RuPdNi2Ge4 (Pm)

The starting structure is that of NiGe (Pnma), with 1/4 of the Ni replaced by Pd and 1/4 of the Ni replaced by Ru in one ordered arrangement.

PBE: plane-wave DFT (VASP), gave the structure
MACE-MPA-0: machine-learned potential, relaxed for itself

Computing times, on virtual CPUs of a shared server
Method | k-points | One run
PBE (VASP) | 6×11×6 | 4.3 min on 2 CPUs
MACE-MPA-0 | n/a | under 1 s on 1 CPU
One run is the wall time to compute the 8-atom cell from scratch, at fixed geometry with those k-points, plus any analysis of its bands, orbitals and charges, which differs between methods.

The density of states is a broadened average over interpolated bands, and can be 20% or more from the value at the Fermi level itself. The properties listed below are for a state with no moment on Ni.

Method | Formation energy (eV/atom) | Volume per atom (Å³) | Bulk modulus (GPa) | Density of states at E_F (states/eV per atom)
PBE | −0.311 | 14.83 | n/a | 0.36
MACE-MPA-0 | −0.318 | 14.87 | 127 | n/a

It has no band gap in PBE, and the states at the Fermi level are mainly Ru d and Ni d.

At 0 K, MACE-MPA-0 finds no imaginary vibration in a supercell of 16 atoms.

The crystal is monoclinic (Pm). Its primitive cell in POSCAR format:
RuPdNi2Ge4
1.0
0 -0.0215 5.7343
3.2809 0 0
0 6.3065 -0.0019
Ni Ge Ru Pd
2 4 1 1
Direct
0.5021 0 0.6921
0.0027 0.5 0.1949
0.7012 0 0.0678
0.3132 0.5 0.9231
0.1743 0 0.4335
0.8069 0.5 0.5721
0.0057 0 0.8101
0.4939 0.5 0.3064